Cubic Ni4Mn3Al from first principles

Ni4Mn3Al was modelled from NiAl (Pm-3m) by replacing 75% of the Al by Mn in an ordered pattern.

PBEsol: plane-wave DFT, gave the structure
SevenNet-l3i5: machine-learned potential, relaxed for itself

Computing times, on virtual CPUs of a shared Intel Xeon (Granite Rapids) server
Method | k-points | One run
PBEsol | 9×9×9 | 82 s on 1 CPU
SevenNet-l3i5 | n/a | under 1 s on 1 CPU
One run is the wall time to compute the 8-atom cell from scratch, at fixed geometry with those k-points, plus any analysis of its bands, orbitals and charges, which differs between methods.

The density of states is a broadened average over interpolated bands, and can be 20% or more from the value at the Fermi level itself. The formation energy's elemental references include antiferromagnetic fcc Mn. The spins were started parallel, and another order may lie lower.

The crystal is cubic (Im-3m). Its primitive cell in POSCAR format:
Ni4Mn3Al
1.0
2.866 2.866 2.866
-2.866 2.866 -2.866
-2.866 -2.866 2.866
Mn Al Ni
3 1 4
Direct
0.5 0 0
0.5 0.5 0.5
0 0.5 0
0 0 0.5
0 0 0
0 0.5 0.5
0.5 0 0.5
0.5 0.5 0

Property | PBEsol | SevenNet-l3i5
Formation energy (eV/atom) | −0.135 | −0.234
Spin moment per atom (μB) | 1.60 | n/a
Volume per atom (Å³) | 11.77 | 12.25
Bulk modulus (GPa) | n/a | 162
Density of states within 0.4 eV of E_F (states/eV per atom) | 0.79 | n/a

It has no band gap in PBEsol, and the states at the Fermi level are mainly Ni d and Mn d.

At 0 K, PBEsol finds almost no stiffness against one strain. Its PBEsol energy of mixing from NiAl and NiMn in the Pm-3m structure is −3 meV/atom.